Relaxed structures: Al5P2Sb3

In Al5P2Sb3, every Al atom was replaced by Ga or In. Each began in the structure of Al5P2Sb3, and the atoms and the lattice relaxed within its symmetry.

Al5P2Sb3 (I-4m2), relaxed in HSEsol (our DFT code):
{"group": "I-4m2", "cell": {"a": 4.137, "c": 29.275}, "sites": [["Al", "2b", 0, 0, 0.5], ["Al", "4e", 0, 0, 0.1088], ["Al", "4e", 0, 0, 0.3043], ["P", "4f", 0, 0.5, 0.1522], ["Sb", "2d", 0, 0.5, 0.75], ["Sb", "4f", 0, 0.5, 0.5544]]}

Al5P2Sb3 (I-4m2), relaxed in LDA (CP2K):
{"group": "I-4m2", "cell": {"a": 4.125, "c": 29.093}, "sites": [["Al", "2a", 0, 0, 0], ["Al", "4e", 0, 0, 0.1958], ["Al", "4e", 0, 0, 0.3913], ["P", "4f", 0, 0.5, 0.6522], ["Sb", "2c", 0, 0.5, 0.25], ["Sb", "4f", 0, 0.5, 0.0543]]}

Ga5P2Sb3 (I-4m2), relaxed in HSEsol (our DFT code):
{"group": "I-4m2", "cell": {"a": 4.108, "c": 29.119}, "sites": [["Ga", "2a", 0, 0, 0], ["Ga", "4e", 0, 0, 0.196], ["Ga", "4e", 0, 0, 0.3919], ["P", "4f", 0, 0.5, 0.652], ["Sb", "2c", 0, 0.5, 0.25], ["Sb", "4f", 0, 0.5, 0.0539]]}

Ga5P2Sb3 (I-4m2), relaxed in LDA (CP2K):
{"group": "I-4m2", "cell": {"a": 4.102, "c": 28.938}, "sites": [["Ga", "2a", 0, 0, 0], ["Ga", "4e", 0, 0, 0.196], ["Ga", "4e", 0, 0, 0.3919], ["P", "4f", 0, 0.5, 0.652], ["Sb", "2c", 0, 0.5, 0.25], ["Sb", "4f", 0, 0.5, 0.054]]}

In5P2Sb3 (I-4m2), relaxed in HSEsol (our DFT code):
{"group": "I-4m2", "cell": {"a": 4.398, "c": 31.145}, "sites": [["In", "2b", 0, 0, 0.5], ["In", "4e", 0, 0, 0.1079], ["In", "4e", 0, 0, 0.3038], ["P", "4f", 0, 0.5, 0.152], ["Sb", "2d", 0, 0.5, 0.75], ["Sb", "4f", 0, 0.5, 0.5539]]}

Ga5P2Sb3 (I-4m2), held on the lattice of Al5P2Sb3, relaxed in HSEsol (our DFT code):
{"group": "I-4m2", "cell": {"a": 4.137, "c": 29.275}, "sites": [["Ga", "2a", 0, 0, 0], ["Ga", "4e", 0, 0, 0.196], ["Ga", "4e", 0, 0, 0.392], ["P", "4f", 0, 0.5, 0.652], ["Sb", "2c", 0, 0.5, 0.25], ["Sb", "4f", 0, 0.5, 0.0539]]}

Ga5P2Sb3 (I-4m2), held on the lattice of Al5P2Sb3, relaxed in LDA (CP2K):
{"group": "I-4m2", "cell": {"a": 4.125, "c": 29.092}, "sites": [["Ga", "2a", 0, 0, 0], ["Ga", "4e", 0, 0, 0.196], ["Ga", "4e", 0, 0, 0.392], ["P", "4f", 0, 0.5, 0.652], ["Sb", "2c", 0, 0.5, 0.25], ["Sb", "4f", 0, 0.5, 0.0539]]}
